Tetragonal GeP2Se4 from first principles

GeP2Se4 was modelled from GeSb2Se4 (I-4m2; itself made from GeSb2Te4 by substitution) by replacing Sb by P.

How was it computed?
GPAW relaxed the cell in PBE, with GPAW's PBE PAW data sets, plane waves to 550 eV, Gaussian smearing of 0.1 eV. A copy was also relaxed with the machine-learned potential MACE-MPA-0.

Computing times, on virtual CPUs of a shared server
Method | k-points | One run
PBE (GPAW) | 9×9×9 | 4.1 min on 2 CPUs
MACE-MPA-0 | n/a | under 1 s on 1 CPU
One run is the wall time to compute the 7-atom cell from scratch, at fixed geometry with those k-points, plus any analysis of its bands, orbitals and charges, which differs between methods.

A machine-learned potential finds that this structure, once disturbed, distorts and gains at least 96 meV per atom. The density of states is a broadened average over interpolated bands, and can be 20% or more from the value at the Fermi level itself. The orbitals' densities at the program's own Fermi level add up to more than the PBE density of states. Two such values in three are over 10% too low, and some by half. The formation energy's elemental references include orthorhombic P.

Where are the atoms?
data_GeP2Se4
_symmetry_space_group_name_H-M 'I-4m2'
_symmetry_Int_Tables_number 119
_cell_length_a 5.32
_cell_length_b 5.32
_cell_length_c 10.663
_cell_angle_alpha 90
_cell_angle_beta 90
_cell_angle_gamma 90
loop_
_atom_site_label
_atom_site_fract_x
_atom_site_fract_y
_atom_site_fract_z
Ge1 0 0 0
Se1 0.5 0 0.0089
Se2 0 0 0.2589
P1 0 0 0.5
P2 0.5 0 0.25

What does the calculation predict?
Property | Method and value
Formation energy (eV/atom) | PBE gives 0.090, MACE-MPA-0 gives 0.099
Volume per atom (Å³) | PBE gives 21.56, MACE-MPA-0 gives 21.83
Density of states at E_F (states/eV per atom) | PBE gives 0.26

It has no band gap in PBE, and the states at the Fermi level are mainly Se p.

What is known of its stability?
At 0 K, MACE-MPA-0 finds it unstable, with imaginary vibration at the zone centre (down to 237i cm⁻¹). In PBE it is unstable against its elements.